Monoclinic PbSi2Ge from first principles

PbSi2Ge was derived from SnSi3 (C2/m; itself made from Si by substitution) by replacing Sn by Ge, then replacing Ge by Pb, then replacing 33.3% of the Si by Ge in an ordered pattern.

The DFT code relaxed the cell in r2SCAN, with the DFT code's soft PAW datasets, plane waves to 500 eV, Gaussian smearing of 0.1 eV. A copy was also relaxed with PBEsol and the machine-learned potential PET-OMAD-S.

Computing times, on virtual CPUs of a shared AMD EPYC server
Method | k-points | One run
r2SCAN | 10×10×6 | 4.8 min on 1 CPU
PBEsol | 10×10×6 | 2.9 min on 1 CPU
HSE06 | 10×10×6 | 84 s on 16 CPUs
PET-OMAD-S | n/a | under 1 s on 1 CPU
One run is the wall time to compute the 8-atom cell from scratch, at fixed geometry with those k-points, plus any analysis of its bands, orbitals and charges, which differs between methods.

{"space_group": "Cm (No. 8)", "abc_angstrom": [13.747, 4.134, 7.183], "angles": [90, 99.38, 90], "sites": [["Ge", "2a", 0.5426, 0, 0.3724], ["Si", "2a", 0.4582, 0, 0.6311], ["Si", "2a", 0.7205, 0, 0.4133], ["Si", "2a", 0.2837, 0, 0.582], ["Ge", "2a", 0.2306, 0, 0.9039], ["Si", "2a", 0.769, 0, 0.0994], ["Pb", "2a", 0.9638, 0, 0.1752], ["Pb", "2a", 0.0315, 0, 0.8227]]}

Property | Method and value
Formation energy (eV/atom) | r2SCAN gives 0.257, PBEsol gives 0.273, PET-OMAD-S gives 0.264
Volume per atom (Å³) | r2SCAN gives 25.18, PBEsol gives 24.98, PET-OMAD-S gives 25.00
Bulk modulus (GPa) | PBEsol gives 59, PET-OMAD-S gives 57
Shear modulus (GPa) | PBEsol gives 31, PET-OMAD-S gives 26
Debye temperature from elasticity (K) | PBEsol gives 266, PET-OMAD-S gives 246

It has no band gap in r2SCAN. It has none in HSE06 either.

At 0 K, r2SCAN finds no imaginary vibration at the zone centre. In r2SCAN it is unstable against its elements.